Relaxed structures: MgSe

A uniaxial stress strained MgSe along [1-100]. Positive strain is tensile. The atoms and the rest of the lattice relaxed, so that the only stress is the imposed one.

MgSe (P63mc), relaxed in ωB97X (VASP):
{"group": "P6_3mc", "cell": {"a": 4.223, "c": 6.842}, "sites": [["Mg", "2b", "1/3", "2/3", 0.0003], ["Se", "2b", "1/3", "2/3", 0.3781]]}

MgSe (P63mc), +0.75% uniaxial strain along [1-100], relaxed in r2SCAN (VASP):
{"group": "Cmc2_1", "cell": {"a": 4.203, "b": 7.357, "c": 6.792}, "sites": [["Mg", "4a", 0, 0.3333, 0.5006], ["Se", "4a", 0, 0.3348, 0.121]]}

MgSe (P63mc), +0.75% uniaxial strain along [1-100], relaxed in PBEsol (Quantum ESPRESSO):
{"group": "Cmc2_1", "cell": {"a": 4.207, "b": 7.365, "c": 6.768}, "sites": [["Mg", "4a", 0, 0.3332, 0.5012], ["Se", "4a", 0, 0.335, 0.1204]]}

MgSe (P63mc), +0.75% uniaxial strain along [1-100], relaxed in LDA (GPAW):
{"group": "Cmc2_1", "cell": {"a": 4.157, "b": 7.278, "c": 6.697}, "sites": [["Mg", "4a", 0, 0.3332, 0.501], ["Se", "4a", 0, 0.335, 0.1206]]}

MgSe (P63mc), +0.75% uniaxial strain along [1-100], relaxed in HSE06 (VASP):
{"group": "Cmc2_1", "cell": {"a": 4.21, "b": 7.369, "c": 6.792}, "sites": [["Mg", "4a", 0, 0.3333, 0.5008], ["Se", "4a", 0, 0.3348, 0.1208]]}

MgSe (P63mc), +0.75% uniaxial strain along [1-100], relaxed in ωB97X (VASP):
{"group": "Cmc2_1", "cell": {"a": 4.21, "b": 7.373, "c": 6.829}, "sites": [["Mg", "4a", 0, 0.3334, 0.5001], ["Se", "4a", 0, 0.3347, 0.1215]]}

MgSe (P63mc), +1.5% uniaxial strain along [1-100], relaxed in r2SCAN (VASP):
{"group": "Cmc2_1", "cell": {"a": 4.19, "b": 7.412, "c": 6.777}, "sites": [["Mg", "4a", 0, 0.3332, 0.501], ["Se", "4a", 0, 0.3362, 0.1206]]}

MgSe (P63mc), +1.5% uniaxial strain along [1-100], relaxed in PBEsol (Quantum ESPRESSO):
{"group": "Cmc2_1", "cell": {"a": 4.194, "b": 7.42, "c": 6.751}, "sites": [["Mg", "4a", 0, 0.3331, 0.5017], ["Se", "4a", 0, 0.3365, 0.1199]]}

MgSe (P63mc), +1.5% uniaxial strain along [1-100], relaxed in LDA (GPAW):
{"group": "Cmc2_1", "cell": {"a": 4.144, "b": 7.332, "c": 6.681}, "sites": [["Mg", "4a", 0, 0.3331, 0.5015], ["Se", "4a", 0, 0.3365, 0.1201]]}

MgSe (P63mc), +1.5% uniaxial strain along [1-100], relaxed in HSE06 (VASP):
{"group": "Cmc2_1", "cell": {"a": 4.197, "b": 7.424, "c": 6.777}, "sites": [["Mg", "4a", 0, 0.3332, 0.5013], ["Se", "4a", 0, 0.3362, 0.1203]]}

MgSe (P63mc), +1.5% uniaxial strain along [1-100], relaxed in ωB97X (VASP):
{"group": "Cmc2_1", "cell": {"a": 4.198, "b": 7.428, "c": 6.815}, "sites": [["Mg", "4a", 0, 0.3333, 0.5005], ["Se", "4a", 0, 0.336, 0.1211]]}

MgSe (P63mc), +2.25% uniaxial strain along [1-100], relaxed in r2SCAN (VASP):
{"group": "Cmc2_1", "cell": {"a": 4.178, "b": 7.466, "c": 6.761}, "sites": [["Mg", "4a", 0, 0.3332, 0.5015], ["Se", "4a", 0, 0.3375, 0.1201]]}

MgSe (P63mc), +2.25% uniaxial strain along [1-100], relaxed in PBEsol (Quantum ESPRESSO):
{"group": "Cmc2_1", "cell": {"a": 4.182, "b": 7.474, "c": 6.733}, "sites": [["Mg", "4a", 0, 0.333, 0.5023], ["Se", "4a", 0, 0.3379, 0.1193]]}

MgSe (P63mc), +2.25% uniaxial strain along [1-100], relaxed in LDA (GPAW):
{"group": "Cmc2_1", "cell": {"a": 4.131, "b": 7.386, "c": 6.663}, "sites": [["Mg", "4a", 0, 0.3331, 0.5021], ["Se", "4a", 0, 0.3379, 0.1195]]}

MgSe (P63mc), +2.25% uniaxial strain along [1-100], relaxed in HSE06 (VASP):
{"group": "Cmc2_1", "cell": {"a": 4.186, "b": 7.479, "c": 6.76}, "sites": [["Mg", "4a", 0, 0.3332, 0.5018], ["Se", "4a", 0, 0.3375, 0.1198]]}

MgSe (P63mc), +2.25% uniaxial strain along [1-100], relaxed in ωB97X (VASP):
{"group": "Cmc2_1", "cell": {"a": 4.189, "b": 7.483, "c": 6.805}, "sites": [["Mg", "4a", 0, 0.3333, 0.5009], ["Se", "4a", 0, 0.3372, 0.1207]]}

MgSe (P63mc), +2.25% uniaxial strain along [1-100], other dimensions held, relaxed in r2SCAN (VASP):
{"group": "Cmc2_1", "cell": {"a": 4.216, "b": 7.466, "c": 6.805}, "sites": [["Mg", "4a", 0, 0.3332, 0.5012], ["Se", "4a", 0, 0.3364, 0.1204]]}

MgSe (P63mc), +2.25% uniaxial strain along [1-100], other dimensions held, relaxed in PBEsol (Quantum ESPRESSO):
{"group": "Cmc2_1", "cell": {"a": 4.22, "b": 7.474, "c": 6.783}, "sites": [["Mg", "4a", 0, 0.3331, 0.5019], ["Se", "4a", 0, 0.3365, 0.1197]]}

MgSe (P63mc), +2.25% uniaxial strain along [1-100], other dimensions held, relaxed in LDA (GPAW):
{"group": "Cmc2_1", "cell": {"a": 4.171, "b": 7.386, "c": 6.712}, "sites": [["Mg", "4a", 0, 0.3332, 0.5017], ["Se", "4a", 0, 0.3365, 0.1199]]}

MgSe (P63mc), +2.25% uniaxial strain along [1-100], other dimensions held, relaxed in HSE06 (VASP):
{"group": "Cmc2_1", "cell": {"a": 4.223, "b": 7.479, "c": 6.806}, "sites": [["Mg", "4a", 0, 0.3333, 0.5014], ["Se", "4a", 0, 0.3361, 0.1202]]}

MgSe (P63mc), +2.25% uniaxial strain along [1-100], other dimensions held, relaxed in ωB97X (VASP):
{"group": "Cmc2_1", "cell": {"a": 4.225, "b": 7.483, "c": 6.845}, "sites": [["Mg", "4a", 0, 0.3333, 0.5007], ["Se", "4a", 0, 0.336, 0.1209]]}
